Relaxed structures: HfSiO4

Shear strain was applied to HfSiO4 between [010] and [100]. The strain is the decrease of the right angle between them, in hundredths of a radian. Indices refer to the conventional cell of the ordered crystal (Cmmm). Only the atoms relaxed in the strained cells.

HfSiO4 (Cmmm), +1.5% shear strain between [010] and [100], relaxed in PBEsol (VASP):
{"group": "P2/m", "cell": {"a": 4.503, "b": 2.945, "c": 4.571, "beta": 91.54}, "sites": [["Hf", "1g", 0.5, 0, 0.5], ["O", "2m", 0.1815, 0, 0.8236], ["O", "2n", 0.2777, 0.5, 0.2811], ["Si", "1b", 0, 0.5, 0]]}

HfSiO4 (Cmmm), +3% shear strain between [010] and [100], relaxed in PBEsol (VASP):
{"group": "P2/m", "cell": {"a": 4.469, "b": 2.945, "c": 4.605, "beta": 91.54}, "sites": [["Hf", "1g", 0.5, 0, 0.5], ["O", "2m", 0.184, 0, 0.826], ["O", "2n", 0.2759, 0.5, 0.2827], ["Si", "1b", 0, 0.5, 0]]}

HfSiO4 (Cmmm), +4.5% shear strain between [010] and [100], relaxed in PBEsol (VASP):
{"group": "P2/m", "cell": {"a": 4.435, "b": 2.945, "c": 4.639, "beta": 91.54}, "sites": [["Hf", "1g", 0.5, 0, 0.5], ["O", "2m", 0.1865, 0, 0.8283], ["O", "2n", 0.2742, 0.5, 0.2843], ["Si", "1b", 0, 0.5, 0]]}
